Relaxed structures: HfN

In HfN, every Hf atom was replaced by Zr, Nb or La. Each began in the structure of HfN, and the atoms and the lattice relaxed within its symmetry.

HfN (Fm-3m), relaxed in LAK (VASP):
{"group": "Fm-3m", "cell": {"a": 4.546}, "sites": [["Hf", "4b", 0, 0, 0.5], ["N", "4a", 0, 0, 0]]}

NbN (Fm-3m), unstable to distortion according to a learned potential, relaxed in MS-B86bl (VASP):
{"group": "Fm-3m", "cell": {"a": 4.406}, "sites": [["N", "4a", 0, 0, 0], ["Nb", "4b", 0, 0, 0.5]]}

NbN (Fm-3m), unstable to distortion according to a learned potential, relaxed in HSE06 (our DFT code):
{"group": "Fm-3m", "cell": {"a": 4.38}, "sites": [["N", "4a", 0, 0, 0], ["Nb", "4b", 0, 0, 0.5]]}

NbN (Fm-3m), held on the lattice of HfN, relaxed in r2SCAN (our DFT code):
{"group": "Fm-3m", "cell": {"a": 4.525}, "sites": [["N", "4a", 0, 0, 0], ["Nb", "4b", 0, 0, 0.5]]}

NbN (Fm-3m), held on the lattice of HfN, relaxed in MS-B86bl (VASP):
{"group": "Fm-3m", "cell": {"a": 4.516}, "sites": [["N", "4a", 0, 0, 0], ["Nb", "4b", 0, 0, 0.5]]}

NbN (Fm-3m), held on the lattice of HfN, relaxed in LAK (VASP):
{"group": "Fm-3m", "cell": {"a": 4.546}, "sites": [["N", "4a", 0, 0, 0], ["Nb", "4b", 0, 0, 0.5]]}

NbN (Fm-3m), held on the lattice of HfN, relaxed in HSE06 (our DFT code):
{"group": "Fm-3m", "cell": {"a": 4.521}, "sites": [["N", "4a", 0, 0, 0], ["Nb", "4b", 0, 0, 0.5]]}
